Relaxed structures: SrCaSi

In SrCaSi, every Ca atom was replaced by Mg or Ba. Each began in the structure of SrCaSi, and the atoms and the lattice relaxed within its symmetry.

SrCaSi (P42/mmc), relaxed in PBEsol (VASP):
{"group": "P4_2/mmc", "cell": {"a": 5.191, "c": 7.326}, "sites": [["Ca", "2f", 0.5, 0.5, 0.25], ["Si", "2c", 0, 0.5, 0], ["Sr", "2e", 0, 0, 0.25]]}

SrCaSi (P42/mmc), relaxed in vdW-DF3-opt1 (Quantum ESPRESSO):
{"group": "P4_2/mmc", "cell": {"a": 5.18, "c": 7.309}, "sites": [["Ca", "2f", 0.5, 0.5, 0.25], ["Si", "2c", 0, 0.5, 0], ["Sr", "2e", 0, 0, 0.25]]}

SrMgSi (P42/mmc), unstable to distortion according to a learned potential, relaxed in PBEsol (VASP):
{"group": "P4_2/mmc", "cell": {"a": 4.979, "c": 7.072}, "sites": [["Mg", "2f", 0.5, 0.5, 0.25], ["Si", "2c", 0, 0.5, 0], ["Sr", "2e", 0, 0, 0.25]]}

SrMgSi (P42/mmc), unstable to distortion according to a learned potential, relaxed in vdW-DF3-opt1 (Quantum ESPRESSO):
{"group": "P4_2/mmc", "cell": {"a": 4.979, "c": 7.086}, "sites": [["Mg", "2f", 0.5, 0.5, 0.25], ["Si", "2c", 0, 0.5, 0], ["Sr", "2e", 0, 0, 0.25]]}

SrBaSi (P42/mmc), relaxed in PBEsol (VASP):
{"group": "P4_2/mmc", "cell": {"a": 5.466, "c": 7.659}, "sites": [["Ba", "2f", 0.5, 0.5, 0.25], ["Si", "2c", 0, 0.5, 0], ["Sr", "2e", 0, 0, 0.25]]}

SrBaSi (P42/mmc), relaxed in vdW-DF3-opt1 (Quantum ESPRESSO):
{"group": "P4_2/mmc", "cell": {"a": 5.463, "c": 7.666}, "sites": [["Ba", "2f", 0.5, 0.5, 0.25], ["Si", "2c", 0, 0.5, 0], ["Sr", "2e", 0, 0, 0.25]]}
